Relaxed structures: MoSeTe

In a sheet of MoSeTe, every Mo atom was replaced by V, Sn, W or Re. Each began in the structure of MoSeTe, and the atoms and the in-plane lattice relaxed within its symmetry.

A sheet of SnSeTe, unstable to distortion according to a learned potential, relaxed in PBE (VASP):
3
Lattice="3.749 0 0 -1.8745 3.2467 0 0 0 16.548" pbc="T T F"
Se 1.875 1.082 6.316
Sn 0 2.164 7.992
Te 1.875 1.082 10.382

A sheet of ReSeTe, unstable to distortion according to a learned potential, relaxed in PBEsol (GPAW):
3
Lattice="3.5024 0 0 -1.7512 3.0331 0 0 0 16.4686" pbc="T T F"
Se 1.751 1.011 6.625
Re 0 2.022 8.103
Te 1.751 1.011 9.845

A sheet of VSeTe, held on the lattice of MoSeTe, spin-polarized, relaxed in PBEsol (GPAW):
3
Lattice="3.376 0 0 -1.688 2.9237 0 0 0 16.4966" pbc="T T F"
Se 1.688 0.975 6.59
V 0 1.949 8.09
Te 1.688 0.975 9.934
